Tetragonal FeNi2Al3 from first principles

This crystal was built from MnNi2Al3 (P4/mmm) by replacing Mn by Fe.

Method
VASP relaxed the cell in r2SCAN, with PBE PAW potentials (Al, Fe, Ni), a 500 eV cutoff, Gaussian smearing of 0.1 eV. A copy was also relaxed with PBEsol (VASP) and the machine-learned potential PET-OMat-S.

Computing times, on virtual CPUs of a shared AMD EPYC server
Method | k-points | One run
r2SCAN (VASP) | 12×12×2 | 2 min on 16 CPUs
PBEsol (VASP) | 12×12×2 | 2 min on 4 CPUs
LAK (VASP) | 12×12×2 | 10 min on 4 CPUs
TASK (VASP) | 12×12×2 | 25 min on 4 CPUs
PET-OMat-S | n/a | under 1 s on 1 CPU
One run is the wall time to compute the 12-atom cell from scratch, at fixed geometry with those k-points, plus any analysis of its bands, orbitals and charges, which differs between methods.

The properties listed below are for a state with no moment on Fe or Ni. Optical values are for the mean permittivity over polarisations, from direct transitions, broadened by 0.1 eV or more, and lack excitons, local fields and phonons. They have a k-mesh of their own (16×16×4), which can leave them a few per cent off. Free electrons have Gaussian fillings of 0.2 eV here, and an assumed damping of 0.1 eV. In tests on known metals, the reflectance of orange or red light was typically 5 points off, but up to 30 in coloured ones such as copper and gold. In tests on known crystals, the index and extinction at 193 nm were typically 0.1 off, and at times 0.6.

Structure
The crystal is tetragonal (P4/mmm). Its 12-atom cell in fractional coordinates:
a, b, c = 2.892, 2.892, 16.666 Å; α, β, γ = 90°, 90°, 90°
Al 0.5 0.5 0.25
Al 0.5 0.5 0.08
Al 0.5 0.5 0.42
Al 0.5 0.5 0.75
Al 0.5 0.5 0.58
Al 0.5 0.5 0.92
Fe 0 0 0
Fe 0 0 0.5
Ni 0 0 0.168
Ni 0 0 0.332
Ni 0 0 0.668
Ni 0 0 0.832

Properties
Formation energy (eV/atom): r2SCAN gives −0.527, PBEsol gives −0.587, PET-OMat-S gives −0.562
Volume per atom (Å³): r2SCAN gives 11.62, PBEsol gives 11.62, PET-OMat-S gives 11.91
Reflectance at 589 nm (%): r2SCAN gives 46.4, PBEsol gives 50.1
Refractive index at 589 nm: r2SCAN gives 2.43, PBEsol gives 2.38
Extinction coefficient at 193 nm: r2SCAN gives 2.18, PBEsol gives 2.41
Bulk modulus (GPa): PET-OMat-S gives 164

It has no band gap in r2SCAN, and the states at the Fermi level are mainly Ni d and Fe d.

Stability
At 0 K, PET-OMat-S finds no imaginary vibration in a supercell of 48 atoms.